Relaxed structures: ZrCoBi

One point defect at a time was put into ZrCoBi: Co vacancy; Bi-on-Zr antisite. The perfect cell has 48 atoms. Its lattice was held, and the atoms relaxed.

A neutral Co vacancy in ZrCoBi (F-43m), 48-atom cell, relaxed in PBE:
{"group": "I-43m", "cell": {"a": 12.448}, "sites": [["Bi", "8c", 0.1234, 0.1234, 0.1234], ["Bi", "24g", 0.1244, 0.375, 0.375], ["Co", "6b", 0, 0, 0.5], ["Co", "24g", 0.0013, 0.2496, 0.7504], ["Zr", "8c", 0.1242, 0.1242, 0.8758], ["Zr", "24g", 0.1251, 0.1251, 0.3746]]}

A neutral Bi-on-Zr antisite in ZrCoBi (F-43m), 48-atom cell, spin-polarized, relaxed in PBE:
{"group": "I-43m", "cell": {"a": 12.448}, "sites": [["Bi", "2a", 0, 0, 0], ["Bi", "8c", 0.2495, 0.2495, 0.7505], ["Bi", "12d", 0, 0.25, 0.5], ["Bi", "12e", 0, 0, 0.2552], ["Co", "8c", 0.1268, 0.1268, 0.1268], ["Co", "24g", 0.1243, 0.3744, 0.3744], ["Zr", "6b", 0, 0, 0.5], ["Zr", "24g", 0.0002, 0.2501, 0.2501]]}
